Relaxed structures: CsH4AlO2F4

One point defect at a time was put into CsH4AlO2F4: H vacancy (site 2 of 2); Al interstitial. The perfect cell has 24 atoms. Its lattice was held, and the atoms relaxed.

CsH4AlO2F4 (C2/c), relaxed in HSE06:
{"group": "C2/c", "cell": {"a": 11.541, "b": 6.722, "c": 8.909, "beta": 123.48}, "sites": [["Al", "4d", 0.25, 0.25, 0.5], ["Cs", "4e", 0, 0.2239, 0.75], ["F", "8f", 0.0901, 0.1761, 0.4713], ["F", "8f", 0.2348, 0.4927, 0.5749], ["H", "8f", 0.0575, 0.2799, 0.1657], ["H", "8f", 0.1853, 0.409, 0.1925], ["O", "8f", 0.1449, 0.3476, 0.2542]]}

A neutral H vacancy (site 2 of 2) in CsH4AlO2F4 (C2/c), 24-atom cell, spin-polarized, relaxed in HSE06:
23
Lattice="5.7703 -3.3611 0.0325 5.7703 3.3611 0.0325 0.8143 -3.3611 7.4361" pbc="T T T"
F 4.646 -2.145 0.241
F 8.186 0.037 0.474
H 5.525 -1.491 1.264
O 2.873 -1.068 1.844
Cs 10.232 -1.474 1.87
O 5.984 -0.943 1.986
H 2.09 -0.649 2.269
H 3.391 -1.547 2.525
F 6.687 -3.29 3.14
F 4.451 -2.189 3.602
Al 6.164 -1.723 3.831
F 7.86 -1.21 3.942
F 5.642 -0.083 4.342
H 8.945 -1.821 4.946
H 10.283 -2.714 5.158
O 6.206 -2.387 5.618
O 9.544 -2.237 5.605
Cs 2.094 -1.83 5.65
H 5.431 -2.787 6.088
H 6.79 -1.921 6.268
F 4.277 -3.396 6.95
F 7.79 -1.171 7.23
Al 9.489 -1.696 7.459

A neutral H vacancy (site 2 of 2) in CsH4AlO2F4 (C2/c), 24-atom cell, spin-polarized, relaxed in PBEsol:
23
Lattice="5.7309 -3.3138 0.0267 5.7309 3.3138 0.0267 0.802 -3.3138 7.343" pbc="T T T"
F 4.591 -2.191 0.246
F 8.04 -0.013 0.547
H 5.517 -1.481 1.242
Cs 10.184 -1.482 1.838
O 2.859 -1.011 1.803
O 5.945 -0.892 1.962
H 2.059 -0.593 2.257
H 3.422 -1.482 2.487
F 6.672 -3.26 3.083
F 4.427 -2.119 3.498
Al 6.162 -1.656 3.741
F 7.87 -1.152 3.898
F 5.63 -0.011 4.299
H 8.835 -1.836 4.88
H 10.213 -2.727 5.096
O 6.165 -2.339 5.517
O 9.409 -2.319 5.553
Cs 2.063 -1.789 5.599
H 5.369 -2.764 5.984
H 6.748 -1.861 6.195
F 4.247 -3.362 6.788
F 7.691 -1.14 7.137
Al 9.392 -1.696 7.373

A neutral H vacancy (site 2 of 2) in CsH4AlO2F4 (C2/c), 24-atom cell, spin-polarized, relaxed in r2SCAN:
23
Lattice="5.7554 -3.3264 0.0482 5.7554 3.3264 0.0482 0.8328 -3.3264 7.3696" pbc="T T T"
F 4.607 -2.204 0.224
F 8.093 0.007 0.527
H 5.545 -1.522 1.237
O 2.89 -1.068 1.844
Cs 10.227 -1.481 1.888
O 5.963 -0.948 1.957
H 2.11 -0.644 2.277
H 3.418 -1.547 2.523
F 6.719 -3.261 3.154
F 4.474 -2.178 3.577
Al 6.182 -1.676 3.795
F 7.869 -1.132 3.908
F 5.634 -0.034 4.282
H 8.912 -1.793 4.921
H 10.247 -2.689 5.13
O 6.212 -2.311 5.588
O 9.48 -2.255 5.582
Cs 2.099 -1.799 5.599
H 5.441 -2.739 6.049
H 6.791 -1.852 6.251
F 4.3 -3.378 6.883
F 7.781 -1.122 7.223
Al 9.468 -1.7 7.428

A neutral H vacancy (site 2 of 2) in CsH4AlO2F4 (C2/c), 24-atom cell, spin-polarized, relaxed in r2SCAN+D3(BJ)-ATM:
23
Lattice="5.7401 -3.3039 0.0524 5.7401 3.3039 0.0524 0.8361 -3.3039 7.3392" pbc="T T T"
F 4.597 -2.204 0.212
F 8.066 -0.01 0.529
H 5.535 -1.523 1.22
O 2.895 -1.074 1.848
Cs 10.205 -1.479 1.891
O 5.953 -0.946 1.939
H 2.116 -0.646 2.281
H 3.419 -1.557 2.526
F 6.718 -3.244 3.151
F 4.467 -2.183 3.575
Al 6.169 -1.661 3.78
F 7.85 -1.103 3.89
F 5.609 -0.02 4.249
H 8.883 -1.764 4.902
H 10.214 -2.664 5.107
O 6.2 -2.281 5.575
O 9.445 -2.236 5.561
Cs 2.094 -1.781 5.573
H 5.429 -2.71 6.033
H 6.779 -1.825 6.241
F 4.294 -3.347 6.864
F 7.761 -1.107 7.217
Al 9.446 -1.693 7.407

A neutral Al interstitial in CsH4AlO2F4 (C2/c), 24-atom cell, spin-polarized, relaxed in HSE06:
25
Lattice="5.7703 -3.3611 0.0325 5.7703 3.3611 0.0325 0.8143 -3.3611 7.4361" pbc="T T T"
Al 8.669 1.542 0.221
F 4.575 -2.348 0.461
F 8.128 -0.083 0.69
H 5.637 -1.461 1.398
H 6.984 -0.555 1.425
O 6.187 -0.859 1.94
Cs 10.417 -1.508 2.015
O 2.851 -1.162 1.973
H 2.191 -0.547 2.389
H 3.472 -1.499 2.644
F 7.03 -2.989 3.17
F 4.699 -2.045 3.59
Al 6.45 -1.385 3.754
F 8.079 -0.801 3.973
F 5.689 0.152 4.258
H 4.937 -4.196 4.674
H 8.993 -1.859 5.184
H 10.213 -2.8 5.343
Al 4.62 -2.82 5.377
O 6.255 -2.063 5.496
O 9.405 -2.485 5.812
Cs 7.322 -4.908 5.888
H 6.744 -1.673 6.238
F 4.48 -3.569 7.086
F 7.866 -1.175 7.397

A neutral Al interstitial in CsH4AlO2F4 (C2/c), 24-atom cell, spin-polarized, relaxed in PBEsol:
25
Lattice="5.7309 -3.3138 0.0267 5.7309 3.3138 0.0267 0.802 -3.3138 7.343" pbc="T T T"
Al 8.606 1.501 0.208
F 4.576 -2.326 0.456
F 8.107 -0.166 0.637
H 5.572 -1.45 1.347
H 6.977 -0.558 1.361
O 6.148 -0.836 1.891
Cs 10.36 -1.49 1.993
O 2.782 -1.218 1.966
H 2.135 -0.554 2.384
H 3.455 -1.518 2.634
F 6.976 -2.979 3.136
F 4.642 -2.001 3.523
Al 6.406 -1.35 3.697
F 8.054 -0.778 3.931
F 5.64 0.201 4.198
H 4.911 -4.137 4.612
H 8.912 -1.786 5.075
H 10.158 -2.747 5.223
Al 4.564 -2.76 5.331
O 6.204 -2.002 5.441
O 9.326 -2.443 5.706
Cs 7.263 -4.801 5.801
H 6.734 -1.628 6.197
F 4.43 -3.485 7.05
F 7.765 -1.177 7.303

A neutral Al interstitial in CsH4AlO2F4 (C2/c), 24-atom cell, spin-polarized, relaxed in r2SCAN:
25
Lattice="5.7554 -3.3264 0.0482 5.7554 3.3264 0.0482 0.8328 -3.3264 7.3696" pbc="T T T"
Al 8.647 1.509 0.244
F 4.566 -2.369 0.442
F 8.111 -0.13 0.67
H 5.613 -1.478 1.381
H 6.966 -0.57 1.389
O 6.163 -0.862 1.912
Cs 10.383 -1.503 2.031
O 2.831 -1.222 1.989
H 2.195 -0.573 2.395
H 3.473 -1.534 2.656
F 7.056 -2.952 3.181
F 4.71 -2.03 3.577
Al 6.45 -1.348 3.728
F 8.07 -0.722 3.933
F 5.665 0.182 4.211
H 4.941 -4.139 4.67
H 8.965 -1.802 5.144
H 10.178 -2.757 5.294
Al 4.637 -2.766 5.377
O 6.269 -2.001 5.481
Cs 7.326 -4.86 5.84
O 9.365 -2.447 5.764
H 6.765 -1.617 6.227
F 4.514 -3.526 7.078
F 7.869 -1.134 7.38

A neutral Al interstitial in CsH4AlO2F4 (C2/c), 24-atom cell, spin-polarized, relaxed in r2SCAN+D3(BJ)-ATM:
25
Lattice="5.7401 -3.3039 0.0524 5.7401 3.3039 0.0524 0.8361 -3.3039 7.3392" pbc="T T T"
Al 8.624 1.493 0.249
F 4.559 -2.364 0.434
F 8.095 -0.151 0.658
H 5.596 -1.479 1.371
H 6.952 -0.576 1.374
O 6.147 -0.861 1.899
Cs 10.356 -1.495 2.033
O 2.814 -1.242 1.993
H 2.186 -0.582 2.394
H 3.465 -1.542 2.657
F 7.043 -2.938 3.181
F 4.698 -2.011 3.57
Al 6.438 -1.332 3.714
F 8.056 -0.702 3.913
F 5.651 0.197 4.189
H 4.93 -4.105 4.664
H 8.945 -1.775 5.12
H 10.151 -2.738 5.271
Al 4.628 -2.735 5.374
O 6.259 -1.971 5.471
O 9.337 -2.427 5.739
Cs 7.312 -4.822 5.811
H 6.759 -1.59 6.216
F 4.512 -3.495 7.071
F 7.852 -1.119 7.363
